Relaxed structures: TiIrPtAu

In TiIrPtAu, every Ti atom was replaced by Mn, Zr or Hf. Each began in the structure of TiIrPtAu, and the atoms and the lattice relaxed within its symmetry.

TiIrPtAu (Pmmm), relaxed in vdW-DF3-opt1 (Quantum ESPRESSO):
{"group": "Pmmm", "cell": {"a": 3.808, "b": 3.932, "c": 4.051}, "sites": [["Au", "1g", 0, 0.5, 0.5], ["Ir", "1f", 0.5, 0.5, 0], ["Pt", "1d", 0.5, 0, 0.5], ["Ti", "1a", 0, 0, 0]]}

TiIrPtAu (Pmmm), relaxed in LDA (VASP):
{"group": "Pmmm", "cell": {"a": 3.78, "b": 3.899, "c": 4.017}, "sites": [["Au", "1g", 0, 0.5, 0.5], ["Ir", "1f", 0.5, 0.5, 0], ["Pt", "1d", 0.5, 0, 0.5], ["Ti", "1a", 0, 0, 0]]}

MnIrPtAu (Pmmm), spin-polarized, not the ground state, relaxed in PBEsol (our DFT code):
{"group": "Pmmm", "cell": {"a": 3.823, "b": 3.903, "c": 3.94}, "sites": [["Au", "1g", 0, 0.5, 0.5], ["Ir", "1f", 0.5, 0.5, 0], ["Mn", "1a", 0, 0, 0], ["Pt", "1d", 0.5, 0, 0.5]]}

MnIrPtAu (Pmmm), spin-polarized, not the ground state, relaxed in LDA (VASP):
{"group": "Pmmm", "cell": {"a": 3.799, "b": 3.872, "c": 3.915}, "sites": [["Au", "1g", 0, 0.5, 0.5], ["Ir", "1f", 0.5, 0.5, 0], ["Mn", "1a", 0, 0, 0], ["Pt", "1d", 0.5, 0, 0.5]]}

MnIrPtAu (Pmmm), spin-polarized, not the ground state, relaxed in HSE06 (our DFT code):
{"group": "Pmmm", "cell": {"a": 3.914, "b": 3.917, "c": 4.004}, "sites": [["Au", "1d", 0.5, 0, 0.5], ["Ir", "1f", 0.5, 0.5, 0], ["Mn", "1a", 0, 0, 0], ["Pt", "1g", 0, 0.5, 0.5]]}

ZrIrPtAu (Pmmm), relaxed in PBEsol (our DFT code):
{"group": "Pmmm", "cell": {"a": 3.864, "b": 4.026, "c": 4.16}, "sites": [["Au", "1g", 0, 0.5, 0.5], ["Ir", "1f", 0.5, 0.5, 0], ["Pt", "1d", 0.5, 0, 0.5], ["Zr", "1a", 0, 0, 0]]}

ZrIrPtAu (Pmmm), relaxed in LDA (VASP):
{"group": "Pmmm", "cell": {"a": 3.846, "b": 4.006, "c": 4.142}, "sites": [["Au", "1g", 0, 0.5, 0.5], ["Ir", "1f", 0.5, 0.5, 0], ["Pt", "1d", 0.5, 0, 0.5], ["Zr", "1a", 0, 0, 0]]}

ZrIrPtAu (Pmmm), relaxed in HSE06 (our DFT code):
{"group": "Pmmm", "cell": {"a": 3.855, "b": 4.036, "c": 4.201}, "sites": [["Au", "1g", 0, 0.5, 0.5], ["Ir", "1f", 0.5, 0.5, 0], ["Pt", "1d", 0.5, 0, 0.5], ["Zr", "1a", 0, 0, 0]]}

HfIrPtAu (Pmmm), relaxed in PBEsol (our DFT code):
{"group": "Pmmm", "cell": {"a": 3.851, "b": 4.017, "c": 4.147}, "sites": [["Au", "1g", 0, 0.5, 0.5], ["Hf", "1a", 0, 0, 0], ["Ir", "1f", 0.5, 0.5, 0], ["Pt", "1d", 0.5, 0, 0.5]]}

HfIrPtAu (Pmmm), relaxed in vdW-DF3-opt1 (Quantum ESPRESSO):
{"group": "Pmmm", "cell": {"a": 3.857, "b": 4.029, "c": 4.165}, "sites": [["Au", "1g", 0, 0.5, 0.5], ["Hf", "1a", 0, 0, 0], ["Ir", "1f", 0.5, 0.5, 0], ["Pt", "1d", 0.5, 0, 0.5]]}

HfIrPtAu (Pmmm), relaxed in LDA (VASP):
{"group": "Pmmm", "cell": {"a": 3.827, "b": 3.991, "c": 4.124}, "sites": [["Au", "1g", 0, 0.5, 0.5], ["Hf", "1a", 0, 0, 0], ["Ir", "1f", 0.5, 0.5, 0], ["Pt", "1d", 0.5, 0, 0.5]]}

HfIrPtAu (Pmmm), relaxed in HSE06 (our DFT code):
{"group": "Pmmm", "cell": {"a": 3.848, "b": 4.032, "c": 4.187}, "sites": [["Au", "1g", 0, 0.5, 0.5], ["Hf", "1a", 0, 0, 0], ["Ir", "1f", 0.5, 0.5, 0], ["Pt", "1d", 0.5, 0, 0.5]]}

HfIrPtAu (Pmmm), relaxed in optB88-vdW (SIESTA):
{"group": "Pmmm", "cell": {"a": 3.877, "b": 4.078, "c": 4.23}, "sites": [["Au", "1g", 0, 0.5, 0.5], ["Hf", "1a", 0, 0, 0], ["Ir", "1f", 0.5, 0.5, 0], ["Pt", "1d", 0.5, 0, 0.5]]}

MnIrPtAu (Pmmm), held on the lattice of TiIrPtAu, spin-polarized, relaxed in r2SCAN (our DFT code):
{"group": "Pmmm", "cell": {"a": 3.81, "b": 3.944, "c": 4.068}, "sites": [["Au", "1g", 0, 0.5, 0.5], ["Ir", "1f", 0.5, 0.5, 0], ["Mn", "1a", 0, 0, 0], ["Pt", "1d", 0.5, 0, 0.5]]}

MnIrPtAu (Pmmm), held on the lattice of TiIrPtAu, spin-polarized, relaxed in PBEsol (our DFT code):
{"group": "Pmmm", "cell": {"a": 3.798, "b": 3.92, "c": 4.036}, "sites": [["Au", "1g", 0, 0.5, 0.5], ["Ir", "1f", 0.5, 0.5, 0], ["Mn", "1a", 0, 0, 0], ["Pt", "1d", 0.5, 0, 0.5]]}

MnIrPtAu (Pmmm), held on the lattice of TiIrPtAu, spin-polarized, relaxed in LDA (VASP):
{"group": "Pmmm", "cell": {"a": 3.78, "b": 3.899, "c": 4.017}, "sites": [["Au", "1g", 0, 0.5, 0.5], ["Ir", "1f", 0.5, 0.5, 0], ["Mn", "1a", 0, 0, 0], ["Pt", "1d", 0.5, 0, 0.5]]}

MnIrPtAu (Pmmm), held on the lattice of TiIrPtAu, spin-polarized, relaxed in HSE06 (our DFT code):
{"group": "Pmmm", "cell": {"a": 3.777, "b": 3.932, "c": 4.079}, "sites": [["Au", "1g", 0, 0.5, 0.5], ["Ir", "1f", 0.5, 0.5, 0], ["Mn", "1a", 0, 0, 0], ["Pt", "1d", 0.5, 0, 0.5]]}
